Relaxed structures: CdSbP

In CdSbP, a fraction x of the Cd atoms was replaced by Zn. Every composition used one cell of 12 atoms with 4 of these sites, and the atoms and the lattice relaxed.

CdSbP (P1), relaxed in r2SCAN (our DFT code):
12
Lattice="2.3869 -5.7933 0.0052 2.4828 0.0005 5.8262 -7.07 -0.0017 5.8056" pbc="T T T"
Cd 1.24 -2.299 2.912
Sb -1.65 -3.859 4.562
Sb 3.127 -3.858 4.572
P -5.211 -1.646 4.839
P -0.435 -1.644 4.85
Cd -2.294 -0.002 5.814
Cd 2.483 -0.001 5.825
P -4.153 -1.644 6.784
P 0.624 -1.643 6.794
Sb -2.939 -3.862 7.071
Sb 1.837 -3.861 7.081
Cd -1.053 -2.3 8.728

CdSbP (P1), relaxed in PBEsol (our DFT code):
12
Lattice="2.3552 -5.7001 0.0036 2.4435 -0.0006 5.7351 -6.984 -0.0033 5.7258" pbc="T T T"
Cd 1.221 -2.194 2.867
Sb -1.652 -3.835 4.458
Sb 3.062 -3.834 4.463
P -0.445 -1.617 4.763
Cd -2.271 -0.005 5.73
Cd 2.443 -0.004 5.734
P -4.096 -1.616 6.7
P 0.618 -1.615 6.705
Sb -2.89 -3.838 7.004
Sb 1.823 -3.836 7.009
Cd -1.05 -2.196 8.598
P -2.715 -1.619 10.494

CdSbP (P1), relaxed in SG4 (VASP):
12
Lattice="2.3486 -5.6737 0.0004 2.4242 -0.0026 5.7076 -6.9765 -0.0051 5.7187" pbc="T T T"
Cd 1.211 -2.157 2.855
Sb -1.666 -3.83 4.433
Sb 3.035 -3.828 4.427
P -0.456 -1.614 4.747
Cd -2.277 -0.009 5.712
Cd 2.423 -0.008 5.706
P -4.096 -1.612 6.685
P 0.604 -1.611 6.68
Sb -2.888 -3.832 6.996
Sb 1.812 -3.831 6.99
Cd -1.065 -2.161 8.568
P -2.732 -1.618 10.46

CdSbP (P1), relaxed in r2SCAN+SOC (our DFT code):
12
Lattice="2.3854 -5.793 0.005 2.4805 0.0004 5.8245 -7.0665 -0.0018 5.8051" pbc="T T T"
Cd 1.239 -2.297 2.912
Sb -1.65 -3.86 4.56
Sb 3.124 -3.859 4.57
P -5.208 -1.645 4.838
P -0.435 -1.644 4.848
Cd -2.293 -0.003 5.813
Cd 2.48 -0.002 5.823
P -4.151 -1.644 6.783
P 0.622 -1.643 6.793
Sb -2.937 -3.862 7.07
Sb 1.836 -3.861 7.08
Cd -1.054 -2.298 8.726

ZnCd3Sb4P4 (P1), relaxed in PBEsol (our DFT code):
12
Lattice="2.3175 -5.5709 -0.0003 2.394 -0.0007 5.7247 -6.8789 -0.0019 5.7303" pbc="T T T"
Cd 1.251 -2.136 2.906
Sb -1.665 -3.74 4.426
Sb 3.068 -3.841 4.486
P -0.415 -1.551 4.758
Cd 0.073 -5.551 5.719
Zn 2.391 -0.06 5.733
P -4.058 -1.556 6.696
P 0.677 -1.528 6.683
Sb -2.928 -3.819 6.96
Sb 1.826 -3.773 7.032
Cd -1.099 -2.09 8.546
P -2.778 -1.535 10.503

ZnCd3Sb4P4 (P1), relaxed in SG4 (VASP):
12
Lattice="2.3085 -5.5442 -0.0053 2.3685 -0.0022 5.6909 -6.8668 -0.0027 5.7219" pbc="T T T"
Cd 1.245 -2.083 2.894
Sb 3.036 -3.843 4.443
Sb -1.69 -3.734 4.393
P -0.43 -1.553 4.741
Cd 0.059 -5.52 5.686
Zn 2.364 -0.068 5.701
P -4.054 -1.552 6.674
P 0.663 -1.531 6.655
Sb -2.929 -3.816 6.949
Sb 1.821 -3.773 7.013
Cd -1.125 -2.038 8.503
P -2.803 -1.535 10.458

ZnCd3Sb4P4 (P1), relaxed in r2SCAN+SOC (our DFT code):
12
Lattice="2.3465 -5.6568 0.0011 2.4328 0.0015 5.8205 -6.9587 -0.0006 5.813" pbc="T T T"
Cd 1.263 -2.24 2.948
Sb -1.654 -3.762 4.534
Sb 3.128 -3.857 4.602
P -0.404 -1.572 4.84
Cd 0.081 -5.641 5.814
Zn 2.432 -0.053 5.823
P -4.112 -1.583 6.79
P 0.686 -1.545 6.768
Sb -2.967 -3.838 7.03
Sb 1.831 -3.79 7.107
Cd -1.094 -2.198 8.687
P -2.788 -1.555 10.69

ZnCdSb2P2 (P1), relaxed in r2SCAN (our DFT code):
12
Lattice="2.3102 -5.7863 0.003 2.3997 0.0012 5.5964 -6.8476 -0.0016 5.5829" pbc="T T T"
Zn 1.199 -2.351 2.797
Sb -1.643 -3.826 4.313
Sb 2.981 -3.825 4.32
P -0.367 -1.643 4.582
Cd -2.224 0 5.589
Cd 2.399 0.001 5.595
P -4.081 -1.643 6.597
P 0.542 -1.642 6.604
Sb -2.807 -3.829 6.867
Sb 1.817 -3.827 6.874
Zn -1.025 -2.352 8.387
P -2.591 -1.644 10.172

ZnCdSb2P2 (P1), relaxed in PBEsol (our DFT code):
12
Lattice="2.2764 -5.6912 -0.0006 2.355 0.0007 5.5371 -6.7608 -0.0034 5.5411" pbc="T T T"
Zn 1.176 -2.254 2.767
Sb -1.647 -3.799 4.247
Sb 2.911 -3.796 4.245
P -0.38 -1.61 4.527
Cd -2.203 -0.005 5.539
Cd 2.354 -0.003 5.537
P -4.027 -1.61 6.553
P 0.531 -1.608 6.551
Sb -2.761 -3.803 6.832
Sb 1.797 -3.801 6.83
Zn -1.027 -2.255 8.306
P -2.583 -1.612 10.066

ZnCdSb2P2 (P1), relaxed in SG4 (VASP):
12
Lattice="2.2666 -5.6664 -0.0061 2.3329 0.0013 5.5131 -6.7423 -0.0022 5.5362" pbc="T T T"
Zn 1.164 -2.22 2.755
Sb -1.658 -3.79 4.224
Sb 2.879 -3.789 4.213
P -0.388 -1.603 4.509
Cd -2.205 -0.007 5.526
Cd 2.332 -0.005 5.514
P -4.022 -1.603 6.54
P 0.516 -1.602 6.529
Sb -2.753 -3.795 6.825
Sb 1.785 -3.793 6.813
Zn -1.041 -2.221 8.279
P -2.592 -1.604 10.034

ZnCdSb2P2 (P1), relaxed in r2SCAN+SOC (our DFT code):
12
Lattice="2.3092 -5.7854 0.0027 2.3982 0.0012 5.5959 -6.8456 -0.0017 5.5833" pbc="T T T"
Zn 1.198 -2.349 2.797
Sb -1.643 -3.827 4.313
Sb 2.979 -3.825 4.319
P -0.368 -1.643 4.582
Cd -2.224 -0.001 5.589
Cd 2.398 0.001 5.595
P -4.08 -1.643 6.597
P 0.542 -1.641 6.604
Sb -2.806 -3.829 6.867
Sb 1.816 -3.828 6.873
Zn -1.026 -2.35 8.386
P -2.592 -1.643 10.172

Zn3CdSb4P4 (P1), relaxed in PBEsol (our DFT code):
12
Lattice="2.241 -5.5609 -0.002 2.3085 -0.0018 5.528 -6.6615 -0.0043 5.5456" pbc="T T T"
Zn 1.107 -2.15 2.724
Sb 2.818 -3.702 4.213
Sb -1.559 -3.808 4.275
P -0.469 -1.526 4.547
Zn -2.177 -0.06 5.549
P -3.895 -1.527 6.531
P 0.495 -1.544 6.554
Sb 1.687 -3.779 6.789
Sb -2.685 -3.745 6.857
Zn -0.975 -2.208 8.34
P -2.527 -1.552 10.052
Cd -2.116 -5.548 11.057

Zn3CdSb4P4 (P1), relaxed in SG4 (VASP):
12
Lattice="2.2289 -5.5344 -0.0045 2.2804 -0.0057 5.4993 -6.6392 -0.0074 5.5415" pbc="T T T"
Zn 1.086 -2.1 2.705
Sb 2.768 -3.697 4.173
Sb -1.568 -3.812 4.252
P -0.484 -1.525 4.528
Zn -2.181 -0.072 5.542
P -3.887 -1.53 6.523
P 0.477 -1.539 6.529
Sb 1.668 -3.776 6.77
Sb -2.669 -3.746 6.854
Zn -0.984 -2.172 8.317
P -2.541 -1.557 10.021
Cd -2.135 -5.525 11.011

Zn3CdSb4P4 (P1), relaxed in r2SCAN+SOC (our DFT code):
12
Lattice="2.273 -5.6473 0.0004 2.354 0.0008 5.5919 -6.7458 -0.0024 5.5902" pbc="T T T"
Zn 1.139 -2.254 2.763
Sb -1.559 -3.825 4.344
Sb 2.897 -3.726 4.295
P -0.456 -1.551 4.615
Zn -2.196 -0.051 5.594
P 0.505 -1.576 6.618
P -3.944 -1.548 6.57
Sb 1.713 -3.798 6.838
Sb -2.739 -3.764 6.891
Zn -0.983 -2.296 8.417
P -2.533 -1.575 10.158
Cd -2.123 -5.636 11.175

ZnSbP (P1), relaxed in r2SCAN (our DFT code):
12
Lattice="2.2323 -5.5284 0.0006 2.3079 -0.0008 5.5818 -6.6203 -0.0004 5.582" pbc="T T T"
Zn 1.154 -2.201 2.79
Sb -1.556 -3.742 4.316
Sb 2.908 -3.742 4.316
P -0.422 -1.493 4.591
Zn -2.157 -0.03 5.583
Zn 2.307 -0.03 5.583
P -3.889 -1.492 6.574
P 0.575 -1.493 6.573
Sb -2.757 -3.744 6.848
Sb 1.707 -3.744 6.848
Zn -1.002 -2.201 8.372
P -2.579 -1.494 10.173

ZnSbP (P1), relaxed in PBEsol (our DFT code):
12
Lattice="2.2002 -5.4521 -0.004 2.2579 -0.003 5.5156 -6.5397 -0.0016 5.5418" pbc="T T T"
Zn 1.13 -2.107 2.758
Sb -1.568 -3.726 4.245
Sb 2.83 -3.727 4.232
P -0.438 -1.471 4.529
Zn -2.142 -0.033 5.531
Zn 2.257 -0.033 5.518
P -3.843 -1.469 6.53
P 0.556 -1.47 6.517
Sb -2.713 -3.729 6.814
Sb 1.686 -3.729 6.801
Zn -1.011 -2.109 8.286
P -2.578 -1.474 10.058

ZnSbP (P1), relaxed in SG4 (VASP):
12
Lattice="2.1858 -5.4281 -0.009 2.2245 -0.0053 5.4843 -6.5133 -0.0031 5.5391" pbc="T T T"
Zn 1.114 -2.056 2.744
Sb -1.588 -3.728 4.217
Sb 2.781 -3.729 4.19
P -0.455 -1.472 4.509
Zn -2.145 -0.036 5.514
Zn 2.223 -0.038 5.486
P -3.832 -1.469 6.518
P 0.537 -1.47 6.491
Sb -2.7 -3.729 6.809
Sb 1.669 -3.73 6.781
Zn -1.031 -2.06 8.255
P -2.599 -1.476 10.021

ZnSbP (P1), relaxed in r2SCAN+SOC (our DFT code):
12
Lattice="2.2316 -5.5295 0.0004 2.3069 -0.0007 5.5822 -6.6187 -0.0004 5.5829" pbc="T T T"
Zn 1.154 -2.2 2.79
Sb -1.556 -3.743 4.316
Sb 2.907 -3.743 4.316
P -0.423 -1.494 4.592
Zn -2.156 -0.03 5.584
Zn 2.306 -0.03 5.583
P -3.889 -1.493 6.574
P 0.574 -1.493 6.574
Sb -2.756 -3.745 6.849
Sb 1.707 -3.745 6.849
Zn -1.002 -2.201 8.373
P -2.578 -1.494 10.174
